Relaxed structures: SrPd2Ge2

In SrPd2Ge2, every Ge atom was replaced by Ga, As or Sb. Each began in the structure of SrPd2Ge2, and the atoms and the lattice relaxed within its symmetry.

SrPd2Ge2 (I4/mmm), relaxed in MS2 (VASP):
{"group": "I4/mmm", "cell": {"a": 4.38, "c": 10.263}, "sites": [["Ge", "4e", 0, 0, 0.3696], ["Pd", "4d", 0, 0.5, 0.25], ["Sr", "2a", 0, 0, 0]]}

SrPd2Ga2 (I4/mmm), relaxed in PBE (VASP):
{"group": "I4/mmm", "cell": {"a": 4.501, "c": 10.267}, "sites": [["Ga", "4e", 0, 0, 0.367], ["Pd", "4d", 0, 0.5, 0.25], ["Sr", "2a", 0, 0, 0]]}

SrPd2Ga2 (I4/mmm), relaxed in LDA (GPAW) (doubtful: it relaxed to a cell whose proportions differ from the given one's by over 8%):
{"group": "I4/mmm", "cell": {"a": 4.198, "c": 10.685}, "sites": [["Ga", "4e", 0, 0, 0.3745], ["Pd", "4d", 0, 0.5, 0.25], ["Sr", "2a", 0, 0, 0]]}

SrPd2Ga2 (I4/mmm), relaxed in MS2 (VASP):
{"group": "I4/mmm", "cell": {"a": 4.463, "c": 10.029}, "sites": [["Ga", "4e", 0, 0, 0.3631], ["Pd", "4d", 0, 0.5, 0.25], ["Sr", "2a", 0, 0, 0]]}

SrPd2As2 (I4/mmm), relaxed in MS2 (VASP):
{"group": "I4/mmm", "cell": {"a": 4.374, "c": 10.236}, "sites": [["As", "4e", 0, 0, 0.3743], ["Pd", "4d", 0, 0.5, 0.25], ["Sr", "2a", 0, 0, 0]]}

SrPd2Sb2 (I4/mmm), unstable to distortion according to a learned potential, relaxed in PBE (VASP):
{"group": "I4/mmm", "cell": {"a": 4.694, "c": 11.045}, "sites": [["Pd", "4d", 0, 0.5, 0.25], ["Sb", "4e", 0, 0, 0.3676], ["Sr", "2a", 0, 0, 0]]}

SrPd2Sb2 (I4/mmm), unstable to distortion according to a learned potential, relaxed in MS2 (VASP):
{"group": "I4/mmm", "cell": {"a": 4.625, "c": 10.88}, "sites": [["Pd", "4d", 0, 0.5, 0.25], ["Sb", "4e", 0, 0, 0.3674], ["Sr", "2a", 0, 0, 0]]}

SrPd2Sb2 (I4/mmm), held on the lattice of SrPd2Ge2, relaxed in r2SCAN (VASP):
{"group": "I4/mmm", "cell": {"a": 4.399, "c": 10.307}, "sites": [["Pd", "4d", 0, 0.5, 0.25], ["Sb", "4e", 0, 0, 0.3722], ["Sr", "2a", 0, 0, 0]]}

SrPd2Sb2 (I4/mmm), held on the lattice of SrPd2Ge2, relaxed in PBE (VASP):
{"group": "I4/mmm", "cell": {"a": 4.451, "c": 10.336}, "sites": [["Pd", "4d", 0, 0.5, 0.25], ["Sb", "4e", 0, 0, 0.3714], ["Sr", "2a", 0, 0, 0]]}

SrPd2Sb2 (I4/mmm), held on the lattice of SrPd2Ge2, relaxed in MS2 (VASP):
{"group": "I4/mmm", "cell": {"a": 4.38, "c": 10.263}, "sites": [["Pd", "4d", 0, 0.5, 0.25], ["Sb", "4e", 0, 0, 0.3718], ["Sr", "2a", 0, 0, 0]]}
